Crystal record: Mg2LaPtGa (I4mm)

The starting structure is a calculated one from the Open Quantum Materials Database.

We optimised the atoms and lattice with plane-wave PBEsol in our DFT code, keeping the symmetry. For comparison we relaxed it with the machine-learned potential PET-MAD-S 1.6.

Computing times, on virtual CPUs of a shared AMD EPYC server
Method | k-points | One run
PBEsol (our DFT code) | 9×9×9 | 32 s on 1 CPU
r2SCAN (our DFT code) | 9×9×9 | 37 s on 1 CPU
mBEEF (VASP) | 9×9×9 | not given
HSE06 (our DFT code) | 7×7×7 | 44 s on 4 CPUs
PET-MAD-S 1.6 | n/a | under 1 s on 1 CPU
One run is the wall time to compute the 5-atom cell from scratch, at fixed geometry with those k-points, plus any analysis of its bands, orbitals and charges, which differs between methods.

PBEsol: This metal's shear constants change too much with the k-mesh or smearing to give. The plasma energy is the unscreened one, from the bands' slopes on the Fermi surface, which was sampled on a fine grid of its own, and not on the k-mesh. It is not the plasmon's energy, which is shifted by transitions between bands. Among metals that have been measured, Drude fits to optical data mostly come within 10% of such values for simple and noble metals. They are up to about 40% lower for transition metals and their compounds, and lower still for strongly correlated ones. The mean over directions is a root mean square. Spin-orbit coupling can matter with Pt: in tests on metals with 5d elements, it lowered the plasma energy by 5% typically and 17% at most. The resistivity is only the part that phonons cause in a perfect, ordered crystal, by the Boltzmann equation with harmonic phonons and no thermal expansion. In tests, half of 74 compounds measured 1.1 to 2 times r2SCAN's value, or 1.2 to 2.1 times PBEsol's, in part from their defects. A quarter measured more, carbides often several times as much, and a few about a third less than was computed. Spin-orbit coupling is left out, and can matter with Pt: in tests with Ta, W, Re, Ir and Pt, leaving it out put the resistivity 4 to 36% low. The mean over directions is the inverse of the mean conductivity, and is near a polycrystal's value.

Method | Formation energy (eV/atom) | Volume per atom (Å³) | Resistivity from phonons at 300 K (mean over directions), in μΩ cm | Drude plasma energy (mean over directions), in eV
PBEsol | −0.634 | 21.60 | 23.1 | 4.91
PET-MAD-S 1.6 | −0.763 | 22.08 | n/a | n/a

It has no band gap in PBEsol. It has none in HSE06 either.

At 0 K, PBEsol finds no imaginary vibration in a supercell of 135 atoms.

data_Mg2LaPtGa
_symmetry_space_group_name_H-M 'I4mm'
_symmetry_Int_Tables_number 107
_cell_length_a 4.188
_cell_length_b 4.188
_cell_length_c 12.316
_cell_angle_alpha 90
_cell_angle_beta 90
_cell_angle_gamma 90
loop_
_atom_site_label
_atom_site_fract_x
_atom_site_fract_y
_atom_site_fract_z
Mg1 0 0.5 0.2587
Ga1 0 0 0.6079
La1 0 0 0.9991
Pt1 0 0 0.4021